Relaxed structures: Fe2AlO4

In Fe2AlO4, one Al atom in 4 was replaced by Ti, Zn or Ge. All runs used one cell of 28 atoms, in which the atoms and the lattice relaxed.

Ti substituting for Al in Fe2AlO4 (Fd-3m), 1 in 4, spin-polarized, relaxed in PBEsol (VASP):
{"group": "P-4m2", "cell": {"a": 5.864, "c": 8.292}, "sites": [["Al", "1b", 0.5, 0.5, 0], ["Al", "2g", 0, 0.5, 0.2508], ["Fe", "4j", 0, 0.2487, 0.8815], ["Fe", "4k", 0.259, 0.5, 0.6281], ["O", "4j", 0, 0.2499, 0.1283], ["O", "4j", 0, 0.2556, 0.6285], ["O", "4k", 0.2465, 0.5, 0.3774], ["O", "4k", 0.2498, 0.5, 0.8754], ["Ti", "1d", 0, 0, 0.5]]}

Ge substituting for Al in Fe2AlO4 (Fd-3m), 1 in 4, spin-polarized, relaxed in PBEsol (VASP):
{"group": "P-4m2", "cell": {"a": 5.853, "c": 8.279}, "sites": [["Al", "1b", 0.5, 0.5, 0], ["Al", "2g", 0, 0.5, 0.2518], ["Fe", "4j", 0, 0.2479, 0.8809], ["Fe", "4k", 0.2564, 0.5, 0.6274], ["Ge", "1d", 0, 0, 0.5], ["O", "4j", 0, 0.2492, 0.6245], ["O", "4j", 0, 0.25, 0.1284], ["O", "4k", 0.2477, 0.5, 0.3776], ["O", "4k", 0.2496, 0.5, 0.8747]]}
